KLuHf2Se6 (Amm2)

KLuHf2Se6 was derived from KYHf2S6 (Cm; itself made from BaTiO3 by substitution) by replacing S by Se, then replacing Y by Lu.

VASP relaxed the cell in PBEsol, with PBE PAW potentials (K_sv, Se, Lu_3, Hf_pv), a 450 eV cutoff, Gaussian smearing of 0.1 eV. That geometry also served for the hybrid HSE06@PBE (GPAW) and r2SCAN (GPAW). A copy was also relaxed with the machine-learned potential PET-OMat-S.

Computing times, on virtual CPUs of a shared server
Method | k-points | One run
PBEsol (VASP) | 7×7×3 | not given
r2SCAN (GPAW) | 7×7×3 | 9.3 min on 6 CPUs
HSE06@PBE (GPAW) | 4×4×2 | 5.4 min on 4 CPUs
PET-OMat-S | n/a | under 1 s on 1 CPU
One run is the wall time to compute the 10-atom cell from scratch, at fixed geometry with those k-points, plus any analysis of its bands, orbitals and charges, which differs between methods.

A machine-learned potential finds that this structure, once disturbed, distorts and gains at least 124 meV per atom.

The crystal is orthorhombic (Amm2). Its primitive cell in POSCAR format:
KLuHf2Se6
1.0
3.7541 -3.6236 0.0077
3.7541 3.6236 0.0077
-0.021 0 10.2402
Se K Lu Hf
6 1 1 2
Direct
0.0228 0.5639 0.2192
0.5639 0.0228 0.2192
0.4972 0.4972 0.4971
0.0228 0.5639 0.775
0.5639 0.0228 0.775
0.5068 0.5068 0.9971
0.9881 0.9881 0.4971
0.8602 0.8602 0.9971
0.5161 0.5161 0.2493
0.5161 0.5161 0.7449

Lu has 5 Se at 2.65 to 2.86 Å.

Property | Method and value
Band gap (eV) | PBEsol gives 0.15, HSE06@PBE gives 1.02, r2SCAN gives 0.48
Formation energy (eV/atom) | PBEsol gives −1.206, PET-OMat-S gives −1.220
Volume per atom (Å³) | PBEsol gives 27.86, PET-OMat-S gives 29.12
Harmonic-mean electron mass (m_e) | r2SCAN gives 0.620
Harmonic-mean hole mass (m_e) | r2SCAN gives 0.72

At 0 K, PET-OMat-S finds it unstable, with imaginary vibration at the zone centre (down to 52i cm⁻¹).